Relaxed structures: MgSiNSb

A uniaxial stress strained MgSiNSb along [0001]. Positive strain is tensile. Indices refer to the conventional cell of the ordered crystal (P3m1). The atoms and the rest of the lattice relaxed, so that the only stress is the imposed one.

MgSiNSb (P3m1), -2% uniaxial strain along [0001], relaxed in PBEsol (Quantum ESPRESSO):
{"group": "P3m1", "cell": {"a": 3.764, "c": 6.284}, "sites": [["Mg", "1c", "2/3", "1/3", 0.9196], ["N", "1a", 0, 0, 0.8602], ["Sb", "1c", "2/3", "1/3", 0.3811], ["Si", "1a", 0, 0, 0.589]]}

MgSiNSb (P3m1), -1% uniaxial strain along [0001], relaxed in PBEsol (Quantum ESPRESSO):
{"group": "P3m1", "cell": {"a": 3.758, "c": 6.348}, "sites": [["Mg", "1c", "2/3", "1/3", 0.9197], ["N", "1a", 0, 0, 0.8584], ["Sb", "1c", "2/3", "1/3", 0.3824], ["Si", "1a", 0, 0, 0.5895]]}

MgSiNSb (P3m1), +1% uniaxial strain along [0001], relaxed in PBEsol (Quantum ESPRESSO):
{"group": "P3m1", "cell": {"a": 3.748, "c": 6.477}, "sites": [["Mg", "1c", "2/3", "1/3", 0.9189], ["N", "1a", 0, 0, 0.8551], ["Sb", "1c", "2/3", "1/3", 0.3852], ["Si", "1a", 0, 0, 0.5908]]}

MgSiNSb (P3m1), +2% uniaxial strain along [0001], relaxed in PBEsol (Quantum ESPRESSO):
{"group": "P3m1", "cell": {"a": 3.743, "c": 6.541}, "sites": [["Mg", "1c", "2/3", "1/3", 0.9181], ["N", "1a", 0, 0, 0.8536], ["Sb", "1c", "2/3", "1/3", 0.3868], ["Si", "1a", 0, 0, 0.5916]]}

MgSiNSb (P3m1), +2% uniaxial strain along [0001], other dimensions held, relaxed in PBEsol (Quantum ESPRESSO):
{"group": "P3m1", "cell": {"a": 3.753, "c": 6.541}, "sites": [["Mg", "1c", "2/3", "1/3", 0.9178], ["N", "1a", 0, 0, 0.8536], ["Sb", "1c", "2/3", "1/3", 0.3871], ["Si", "1a", 0, 0, 0.5915]]}
